Tetragonal Pb4SbSe2Br from first principles

Pb4SbSe2Br was derived from Ba4SbSe2Br (I4/mmm) by replacing Ba by Pb.

The geometry is from r2SCAN (our DFT code, 500 eV cutoff) under symmetry constraints. Values from PBEsol (our DFT code), the machine-learned potential PET-OMAD-S and the hybrid HSE06 (our DFT code) follow a separate relaxation.

Computing times, on virtual CPUs of a shared AMD EPYC server
Method | k-points | One run
r2SCAN (our DFT code) | 7×7×7 | 83 s on 1 CPU
r2SCAN (VASP) | 7×7×7 | not given
PBEsol (our DFT code) | 7×7×7 | 48 s on 1 CPU
r2SCAN+rVV10 (VASP) | 7×7×7 | not given
HSE06 (our DFT code) | 7×7×7 | 53 s on 12 CPUs
HISS (our DFT code) | 3×3×3 | 62 s on 1 CPU
PET-OMAD-S | n/a | under 1 s on 1 CPU
One run is the wall time to compute the 8-atom cell from scratch, at fixed geometry with those k-points, plus any analysis of its bands, orbitals and charges, which differs between methods. Semilocal runs correct the energies, forces and stresses of HISS (our DFT code) for a coarse k-mesh, and a single run's time leaves them out.

A machine-learned potential finds that this structure, once disturbed, distorts and gains at least 11 meV per atom. The formation energy's elemental references include the Br2 molecule.

The crystal is tetragonal (I4/mmm). Its primitive cell in extended XYZ format, in Å:
8
Lattice="-3.1602 3.1602 6.3286 3.1602 -3.1602 6.3286 3.1602 3.1602 -6.3286" pbc="T T T"
Se 0 3.16 3.164
Se 3.16 0 3.164
Br 0 0 6.329
Sb 0 0 0
Pb 0 3.16 0
Pb 3.16 0 0
Pb 0 0 3.008
Pb 0 0 9.649

Formation energy (eV/atom): r2SCAN gives −0.527, PBEsol gives −0.403, PET-OMAD-S gives −0.399, HSE06 gives −0.444
Volume per atom (Å³): r2SCAN gives 31.60, PBEsol gives 30.28, PET-OMAD-S gives 30.25, HSE06 gives 31.53
Bulk modulus (GPa): PBEsol gives 45, PET-OMAD-S gives 42
Shear modulus (GPa): PBEsol gives 20, PET-OMAD-S gives 15
Debye temperature from elasticity (K): PBEsol gives 168, PET-OMAD-S gives 146

It has no band gap in r2SCAN.

At 0 K, r2SCAN finds it unstable, with imaginary vibration at the zone centre (down to 54i cm⁻¹).